Crystal record: YZrCu2In2 (P-6m2)

This crystal was modelled from YZrCu2Ga2 (P-6m2) by replacing Ga by In.

Structure relaxed by r2SCAN in a DFT program. Relaxed separately: the hybrid HSE06, PBEsol and the machine-learned potential PET-MAD-S 1.6.

Computing times, on virtual CPUs of a shared AMD EPYC server
Method | k-points | One run
r2SCAN | 10×10×6 | 56 s on 1 CPU
PBEsol | 10×10×6 | 37 s on 1 CPU
r2SCAN+SOC | 10×10×6 | 1.8 min on 1 CPU
HSE06 | 8×8×5 | 55 s on 6 CPUs
PET-MAD-S 1.6 | n/a | under 1 s on 1 CPU
One run is the wall time to compute the 6-atom cell from scratch, at fixed geometry with those k-points, plus any analysis of its bands, orbitals and charges, which differs between methods.

HSE06 tends to make a metal's bands too wide and its moments too large, so a GGA is often nearer to measurement. The density of states is a broadened average over interpolated bands, and can be 20% or more from the value at the Fermi level itself.

The crystal is hexagonal (P-6m2). Its primitive cell in POSCAR format:
YZrCu2In2
1.0
4.4637 0 0
-2.2319 3.8657 0
0 0 7.0956
Cu In Y Zr
2 2 1 1
Direct
0.3333 0.6667 0.3197
0.3333 0.6667 0.6803
0.6667 0.3333 0.2533
0.6667 0.3333 0.7467
0 0 0
0 0 0.5

Property | r2SCAN | HSE06 | PBEsol | PET-MAD-S 1.6
Formation energy (eV/atom) | −0.385 | −0.373 | −0.339 | −0.410
Volume per atom (Å³) | 20.41 | 20.57 | 19.79 | 20.27
Bulk modulus (GPa) | n/a | 85 | 93 | 87
Density of states at E_F (states/eV per atom) | 0.77 | 0.66 | 0.81 | n/a
Shear modulus (GPa) | n/a | 41 | 44 | 45
Debye temperature from elasticity (K) | n/a | 288 | 299 | 301
Highest phonon at Γ (cm⁻¹) | 201 | 196 | 206 | 202

It has no band gap in r2SCAN, and the states at the Fermi level are mainly Zr d, Y d and In p. It has none in HSE06 either.

At 0 K, r2SCAN finds no imaginary vibration at the zone centre.